Trigonal K2Rb2SeSO6 from first principles

K2Rb2SeSO6 was modelled from K2SO3 (P-3m1) by replacing 50% of the S by Se in an ordered pattern, then replacing 50% of the K by Rb in an ordered pattern.

r2SCAN: meta-GGA DFT (our DFT code), gave the structure
HSE06: hybrid DFT (our DFT code), at the r2SCAN geometry
PBEsol: plane-wave DFT (our DFT code), relaxed for itself

Computing times, on virtual CPUs of a shared AMD EPYC server
Method | k-points | One run
r2SCAN (our DFT code) | 5×5×3 | 41 s on 1 CPU
PBEsol (our DFT code) | 5×5×3 | 22 s on 1 CPU
r2SCAN+D3(BJ) (our DFT code) | 5×5×3 | 27 s on 1 CPU
TASK (VASP) | 5×5×3 | not given
PBE0-1/3 (our DFT code) | 3×3×2 | 58 s on 1 CPU
HSE06 (our DFT code) | 3×3×2 | 46 s on 1 CPU
HSE06+BSE (VASP) | 5×5×4 | not given
One run is the wall time to compute the 12-atom cell from scratch, at fixed geometry with those k-points, plus any analysis of its bands, orbitals and charges, which differs between methods. The time of a method with +BSE in its name includes its semilocal bands and screening, but not the run whose gap it borrows.

The formation energy's elemental references include the S8 molecule.

The crystal is trigonal (P3m1). Its primitive cell in POSCAR format:
K2Rb2SeSO6
1.0
3.0625 5.3043 0
-6.1249 0 0
0 0 7.308
O Se S K Rb
6 1 1 2 2
Direct
0.1894 0.8106 0.7815
0.799 0.201 0.2219
0.1894 0.3788 0.7815
0.799 0.5979 0.2219
0.6212 0.8106 0.7815
0.4021 0.201 0.2219
0.3333 0.6667 0.6818
0.6667 0.3333 0.3058
0 0 0.0064
0.6667 0.3333 0.8424
0 0 0.4993
0.3333 0.6667 0.1543

Property | r2SCAN | HSE06 | PBEsol
Band gap (eV) | 4.73 | 5.68 | 4.27
Formation energy (eV/atom) | −1.727 | n/a | −1.648
Volume per atom (Å³) | 19.79 | n/a | 19.66
Mean static permittivity | 7.4 | n/a | 9.4
Bulk modulus (GPa) | n/a | n/a | 26
Long-wavelength refractive index | 1.57 | n/a | 1.61

In r2SCAN the gap is indirect. PBE0-1/3 typically makes a semiconductor's gap 1.1 eV too wide. The hybrid PBE0-1/3 in our DFT code disagrees on the band gap, giving 7.16 eV. TASK in the program GPAW has no result, as it didn't converge within the allowed steps. Excitons were added by the Bethe-Salpeter equation (HSE06+BSE, in VASP), on PBEsol bands moved rigidly to the gap of HSE06. In tests, such excitons' binding energies lay up to 35% above those of published calculations. The ions are held still. In a polar crystal their screening weakens the real binding, at times severalfold if it is well under 1 eV. The equation's k-mesh and limited bands can put its refractive index 5% off, or 10% near the absorption edge. HSE06's gap is often 1 to 3 eV too narrow in a wide-gap crystal, and about 1 eV in a thin film, which puts the excitons too low by as much, and an index up to 15% too high. In HSE06+BSE, the lowest direct exciton's binding energy is 2.01 eV, the lowest bright exciton's energy is 4.10 eV and the mean refractive index at 589 nm is 1.73. The binding energy counts from the smallest direct gap, and that exciton is dark or weak.

At 0 K, r2SCAN finds it unstable, with imaginary vibration at the zone centre (down to 72i cm⁻¹).